Monoclinic Ni2Ti3Cu3Al2 from first principles

This crystal was built from NiCu3Al (R3m; itself made from Cu by substitution) by replacing 50% of the Cu by Ag in an ordered pattern, then replacing Ag by Ti.

Method
Structure relaxed by r2SCAN in the program VASP. Also run on that structure: PBEsol+SOC (VASP). Relaxed separately: PBEsol (VASP).

Computing times, on virtual CPUs of a shared AMD EPYC server
Method | k-points | One run
r2SCAN (VASP) | 11×7×3 | 10 min on 16 CPUs
PBEsol (VASP) | 11×7×3 | 4 min on 12 CPUs
PBEsol+SOC (VASP) | 11×7×3 | 8.1 min on 16 CPUs
TM (VASP) | 11×7×3 | 14 min on 16 CPUs
One run is the wall time to compute the 10-atom cell from scratch, at fixed geometry with those k-points, plus any analysis of its bands, orbitals and charges, which differs between methods.

The cell's proportions changed by 87% as it relaxed. To within 0.02 Å, the relaxed crystal has the higher symmetry Amm2. In a test of crystals so near a higher symmetry, about one in twenty had stopped over 1 meV per atom short of its minimum. r2SCAN tends to overstate a metal's moments. The density of states is a broadened average over interpolated bands, and can be 20% or more from the value at the Fermi level itself. The spins were started parallel, and another order may lie lower.

Structure
The crystal is monoclinic (Pm). Its primitive cell in extended XYZ format, in Å:
10
Lattice="-1.9223 3.3295 0 -3.2895 -1.8992 0.6802 -0.2617 -0.1511 9.2657" pbc="T T T"
Al -0.273 -0.157 9.196
Al -2.874 0.561 9.567
Ni -0.809 -0.467 5.734
Ni -3.424 0.243 6.016
Ti -1.53 1.336 7.285
Ti -2.028 1.049 4.071
Ti -3.966 -0.07 2.515
Cu -2.199 -1.27 7.716
Cu -2.714 -1.567 4.395
Cu -1.363 -0.787 2.158

Properties
Property | r2SCAN | PBEsol | PBEsol+SOC
Formation energy (eV/atom) | −0.220 | −0.217 | n/a
Spin moment per atom (μB) | 0.17 | 0.07 | 0.10
Volume per atom (Å³) | 13.45 | 13.22 | n/a
Density of states at E_F (states/eV per atom) | 0.75 | 0.97 | 0.94

It has no band gap in r2SCAN, and the states at the Fermi level are mainly Ti d and Ni d.

Stability
At 0 K, the machine-learned potential MACE-MPA-0 finds no imaginary vibration in a supercell of 40 atoms.